Crystal record: ScHfSi (P63/mmc)

This crystal was derived from BeHfSi (P63/mmc) by replacing Be by Sc.

How was it computed?
We optimised the atoms and lattice with plane-wave PBEsol in ABINIT, keeping the symmetry. For comparison we relaxed it with the machine-learned potential MACE-MPA-0.

Computing times, on virtual CPUs of a shared server
Method | k-points | One run
PBEsol (ABINIT) | 11×11×5 | 4.2 min on 6 CPUs
r2SCAN+rVV10 (VASP) | 11×11×5 | not given
MACE-MPA-0 | n/a | under 1 s on 1 CPU
One run is the wall time to compute the 6-atom cell from scratch, at fixed geometry with those k-points, plus any analysis of its bands, orbitals and charges, which differs between methods.

The cell's proportions changed by 56% as it relaxed. The density of states is a broadened average over interpolated bands, and can be 20% or more from the value at the Fermi level itself.

Where are the atoms?
data_ScHfSi
_symmetry_space_group_name_H-M 'P63/mmc'
_symmetry_Int_Tables_number 194
_cell_length_a 4.655
_cell_length_b 4.655
_cell_length_c 5.751
_cell_angle_alpha 90
_cell_angle_beta 90
_cell_angle_gamma 120
loop_
_atom_site_label
_atom_site_fract_x
_atom_site_fract_y
_atom_site_fract_z
Sc1 0.3333 0.6667 0.25
Si1 0.6667 0.3333 0.25
Hf1 0 0 0

What does the calculation predict?
Formation energy (eV/atom): PBEsol gives −0.550, MACE-MPA-0 gives −0.467
Volume per atom (Å³): PBEsol gives 17.99, MACE-MPA-0 gives 18.54
Bulk modulus (GPa): MACE-MPA-0 gives 109
Density of states at E_F (states/eV per atom): PBEsol gives 1.03
Highest phonon at Γ (cm⁻¹): MACE-MPA-0 gives 308

It has no band gap in PBEsol, and the states at the Fermi level are mainly Hf d and Sc d.

What is known of its stability?
At 0 K, local-orbital WC in the program SIESTA finds no imaginary vibration at the zone centre.